Computed properties of HfVAl2 (I4/mmm)

HfVAl2 was modelled from TiVAl2 (I4/mmm) by replacing Ti by Hf.

How was it computed?
r2SCAN: meta-GGA DFT (our DFT code), gave the structure
HSE06: hybrid DFT (our DFT code), relaxed for itself

Computing times, on virtual CPUs of a shared Intel Xeon server
Method | k-points | One run
r2SCAN (our DFT code) | 14×14×14 | 1.7 min on 1 CPU
OFR2 (VASP) | 14×14×14 | not given
MS2 (GPAW) | 14×14×14 | not given
HISS (our DFT code) | 11×11×11 | 66 s on 8 CPUs
HSE06 (our DFT code) | 11×11×11 | 60 s on 8 CPUs
One run is the wall time to compute the 4-atom cell from scratch, at fixed geometry with those k-points, plus any analysis of its bands, orbitals and charges, which differs between methods.

The plasma energy is the unscreened one, from the bands' slopes on the Fermi surface, which was sampled on a fine grid of its own, and not on the k-mesh. It is not the plasmon's energy, which is shifted by transitions between bands. Among metals that have been measured, Drude fits to optical data mostly come within 10% of such values for simple and noble metals. They are up to about 40% lower for transition metals and their compounds, and lower still for strongly correlated ones. The mean over directions is a root mean square. Spin-orbit coupling can matter with Hf: in tests on metals with 5d elements, it lowered the plasma energy by 5% typically and 17% at most. The resistivity is only the part that phonons cause in a perfect, ordered crystal, by the Boltzmann equation with harmonic phonons and no thermal expansion. In tests, half of 74 compounds measured 1.1 to 2 times r2SCAN's value, or 1.2 to 2.1 times PBEsol's, in part from their defects. A quarter measured more, carbides often several times as much, and a few about a third less than was computed. Spin-orbit coupling is left out, and can matter with Hf: in tests with Ta, W, Re, Ir and Pt, leaving it out put the resistivity 4 to 36% low. The mean over directions is the inverse of the mean conductivity, and is near a polycrystal's value. HSE06 tends to make a metal's bands too wide and its moments too large, so a GGA is often nearer to measurement.

Where are the atoms?
The crystal is tetragonal (I4/mmm). Its primitive cell in extended XYZ format, in Å:
4
Lattice="-2.001 2.001 4.086 2.001 -2.001 4.086 2.001 2.001 -4.086" pbc="T T T"
Al 0 2.001 2.043
Al 2.001 0 2.043
Hf 0 0 0
V 0 0 4.086

What does the calculation predict?
Method | Formation energy (eV/atom) | Volume per atom (Å³) | Resistivity from phonons at 300 K (mean over directions), in μΩ cm | Drude plasma energy (mean over directions), in eV
r2SCAN | −0.307 | 16.36 | 18.7 | 4.47
HSE06 | −0.328 | 16.42 | n/a | n/a

It has no band gap in r2SCAN, and the states at the Fermi level are mainly V d and Hf d. It has none in HISS or HSE06 either.

What is known of its stability?
At 0 K, r2SCAN finds no imaginary vibration in a supercell of 500 atoms.